Tetragonal LaCdGa2Al from first principles

LaCdGa2Al was modelled from LaAgGa2Al (I-4m2) by replacing Ag by Cd.

How was it computed?
We optimised the atoms and lattice with plane-wave r2SCAN, keeping the symmetry. For comparison we relaxed it with the hybrid HSE06.

Computing times, on virtual CPUs of a shared Intel Xeon server
Method | k-points | One run
r2SCAN | 8×8×8 | 80 s on 1 CPU
HSE06 | 7×7×7 | 78 s on 4 CPUs
One run is the wall time to compute the 5-atom cell from scratch, at fixed geometry with those k-points, plus any analysis of its bands, orbitals and charges, which differs between methods.

The plasma energy is the unscreened one, from the bands' slopes on the Fermi surface, which was sampled on a fine grid of its own, and not on the k-mesh. It is not the plasmon's energy, which is shifted by transitions between bands. Among metals that have been measured, Drude fits to optical data mostly come within 10% of such values for simple and noble metals. They are up to about 40% lower for transition metals and their compounds, and lower still for strongly correlated ones. The mean over directions is a root mean square. The resistivity is only the part that phonons cause in a perfect, ordered crystal, by the Boltzmann equation with harmonic phonons and no thermal expansion. In tests, half of 74 compounds measured 1.1 to 2 times r2SCAN's value, or 1.2 to 2.1 times PBEsol's, in part from their defects. A quarter measured more, carbides often several times as much, and a few about a third less than was computed. The mean over directions is the inverse of the mean conductivity, and is near a polycrystal's value. HSE06 tends to make a metal's bands too wide and its moments too large, so a GGA is often nearer to measurement.

Where are the atoms?
Tetragonal, I-4m2 (No. 119), with a = 4.389 Å, c = 11.090 Å
Al 2d (1/2, 0, 1/4)
Ga 4e (0, 0, 0.3889)
Cd 2c (0, 1/2, 1/4)
La 2a (0, 0, 0)

What is known of its stability?
At 0 K, r2SCAN finds no imaginary vibration in a supercell of 135 atoms.

What does the calculation predict?
Method | Formation energy (eV/atom) | Volume per atom (Å³) | Resistivity from phonons at 300 K (mean over directions), in μΩ cm | Drude plasma energy (mean over directions), in eV
r2SCAN | −0.518 | 21.37 | 37.8 | 3.53
HSE06 | −0.523 | 21.51 | n/a | n/a

It has no band gap in r2SCAN. It has none in HSE06 either.